Relaxed structures: HfV3C4

Films of HfV3C4 with (11-20) faces were cut to different thicknesses. Each has the bulk's composition, and bare surfaces. Indices refer to the conventional cell of the ordered crystal (R-3m). The in-plane lattice was held at the bulk's, and all atoms relaxed.

The (11-20) surface of HfV3C4 (R-3m), 4.5 Å film, relaxed in r2SCAN:
24
Lattice="9.9767 -0.0003 0 -0.9198 5.1661 0 0 0 16.009" pbc="T T F"
C 8.428 0.461 6.432
Hf -0.46 2.583 6.449
C 0.629 4.705 6.432
C 5.859 1.908 6.514
C 3.198 3.258 6.514
V 4.988 0 6.727
V 2.361 1.355 6.737
V 6.696 3.811 6.737
Hf 0 0 8.005
C 3.689 0.681 8.005
V 7.199 1.208 8.005
C 0.952 2.053 8.005
V 4.528 2.583 8.005
C 8.105 3.112 8.005
V 1.858 3.957 8.005
C 5.368 4.485 8.005
V 4.988 0 9.282
V 2.361 1.355 9.272
V 6.696 3.811 9.272
C 5.859 1.908 9.495
C 3.198 3.258 9.495
C 8.428 0.461 9.577
Hf -0.46 2.583 9.56
C 0.629 4.705 9.577

The (11-20) surface of HfV3C4 (R-3m), 4.5 Å film, relaxed in PBEsol:
24
Lattice="9.9108 0.0001 0 -0.9136 5.1311 0 0 0 16.009" pbc="T T F"
C 8.369 0.461 6.44
C 0.629 4.67 6.44
C 5.82 1.891 6.519
Hf -0.457 2.566 6.456
C 3.177 3.24 6.519
V 4.955 0 6.728
V 2.35 1.35 6.728
V 6.647 3.781 6.728
Hf 0 0 8.005
C 3.659 0.679 8.005
V 7.149 1.203 8.005
C 0.962 2.034 8.005
V 4.499 2.566 8.005
C 8.036 3.097 8.005
V 1.848 3.928 8.005
C 5.338 4.452 8.005
V 4.955 0 9.281
V 2.35 1.35 9.281
V 6.647 3.781 9.281
C 5.82 1.891 9.49
C 3.177 3.24 9.49
C 8.369 0.461 9.569
Hf -0.457 2.566 9.553
C 0.629 4.67 9.569

The (11-20) surface of HfV3C4 (R-3m), 6.0 Å film, relaxed in r2SCAN:
32
Lattice="9.9767 -0.0003 0 -0.9198 5.1661 0 0 0 17.5135" pbc="T T F"
C 8.411 0.498 6.438
Hf -0.46 2.583 6.372
C 0.646 4.668 6.438
C 5.841 1.921 6.571
C 3.215 3.245 6.571
V 4.988 0 6.803
V 2.364 1.318 6.773
V 6.692 3.848 6.773
V 7.206 1.258 7.832
V 1.851 3.908 7.832
Hf 0 0 7.939
C 0.974 2.007 7.885
V 4.528 2.583 7.915
C 8.083 3.159 7.885
C 3.654 0.659 8.015
C 5.403 4.507 8.015
C 5.863 1.924 9.499
C 3.194 3.242 9.499
V 4.988 0 9.599
C 8.543 0.576 9.629
Hf -0.46 2.583 9.575
C 0.514 4.59 9.629
V 2.311 1.325 9.682
V 6.746 3.841 9.682
V 7.152 1.265 10.741
V 4.528 2.583 10.711
V 1.905 3.901 10.741
C 3.675 0.662 10.942
C 5.381 4.504 10.942
Hf 0 0 11.142
C 1.106 2.085 11.075
C 7.951 3.081 11.075

The (11-20) surface of HfV3C4 (R-3m), 6.0 Å film, relaxed in PBEsol:
32
Lattice="9.9108 0.0001 0 -0.9136 5.1311 0 0 0 17.5135" pbc="T T F"
C 8.347 0.482 6.44
Hf -0.457 2.566 6.398
C 0.65 4.649 6.44
C 5.802 1.898 6.572
C 3.196 3.233 6.572
V 4.955 0 6.808
V 2.355 1.313 6.777
V 6.642 3.818 6.777
Hf 0 0 7.943
V 7.153 1.245 7.884
C 0.976 1.995 7.912
V 4.499 2.566 7.95
C 8.021 3.137 7.912
V 1.844 3.887 7.884
C 3.63 0.658 8.039
C 5.367 4.474 8.039
C 5.824 1.908 9.475
C 3.173 3.223 9.475
V 4.955 0 9.564
C 8.478 0.571 9.601
V 2.301 1.321 9.63
Hf -0.457 2.566 9.571
V 6.696 3.81 9.63
C 0.52 4.56 9.601
V 7.099 1.252 10.736
V 4.499 2.566 10.705
V 1.898 3.879 10.736
C 3.652 0.668 10.941
C 5.345 4.464 10.941
Hf 0 0 11.115
C 1.107 2.084 11.073
C 7.891 3.047 11.073

The (11-20) surface of HfV3C4 (R-3m), 7.5 Å film, relaxed in r2SCAN:
40
Lattice="9.9767 -0.0003 0 -0.9198 5.1661 0 0 0 19.0181" pbc="T T F"
C 8.384 0.511 6.432
Hf -0.46 2.583 6.372
C 0.673 4.655 6.432
C 5.828 1.931 6.54
C 3.228 3.235 6.54
V 4.988 0 6.807
V 2.406 1.368 6.753
V 6.651 3.798 6.753
Hf 0 0 7.902
V 7.227 1.215 7.896
C 0.998 2.015 7.885
C 8.059 3.151 7.885
V 1.83 3.951 7.896
C 3.665 0.677 8.036
V 4.528 2.583 8.006
C 5.392 4.489 8.036
V 4.988 0 9.509
C 8.505 0.599 9.509
V 2.375 1.348 9.509
C 5.876 1.92 9.509
Hf -0.46 2.583 9.509
C 3.181 3.246 9.509
V 6.682 3.818 9.509
C 0.552 4.567 9.509
C 3.665 0.677 10.982
V 4.528 2.583 11.012
C 5.392 4.489 10.982
Hf 0 0 11.116
V 7.227 1.215 11.122
C 0.998 2.015 11.133
C 8.059 3.151 11.133
V 1.83 3.951 11.122
V 4.988 0 12.211
V 2.406 1.368 12.265
V 6.651 3.798 12.265
C 5.828 1.931 12.478
C 3.228 3.235 12.478
C 8.384 0.511 12.586
Hf -0.46 2.583 12.646
C 0.673 4.655 12.586

The (11-20) surface of HfV3C4 (R-3m), 7.5 Å film, relaxed in PBEsol:
40
Lattice="9.9108 0.0001 0 -0.9136 5.1311 0 0 0 19.0181" pbc="T T F"
C 8.32 0.5 6.444
Hf -0.457 2.566 6.402
C 0.677 4.631 6.444
C 5.783 1.913 6.551
C 3.214 3.218 6.551
V 4.955 0 6.823
V 2.395 1.349 6.768
V 6.602 3.782 6.768
Hf 0 0 7.91
V 7.166 1.216 7.936
C 0.999 1.999 7.908
C 7.999 3.132 7.908
V 1.831 3.915 7.936
V 4.499 2.566 8.033
C 3.641 0.67 8.06
C 5.357 4.461 8.06
V 4.955 0 9.509
C 8.439 0.591 9.509
V 2.344 1.333 9.509
C 5.838 1.902 9.509
Hf -0.457 2.566 9.509
C 3.159 3.229 9.509
V 6.653 3.798 9.509
C 0.558 4.54 9.509
C 3.641 0.67 10.958
V 4.499 2.566 10.985
C 5.357 4.461 10.958
Hf 0 0 11.108
V 7.166 1.216 11.082
C 0.999 1.999 11.11
C 7.999 3.132 11.11
V 1.831 3.915 11.082
V 4.955 0 12.195
V 2.395 1.349 12.25
V 6.602 3.782 12.25
C 5.783 1.913 12.467
C 3.214 3.218 12.467
C 8.32 0.5 12.574
Hf -0.457 2.566 12.616
C 0.677 4.631 12.574
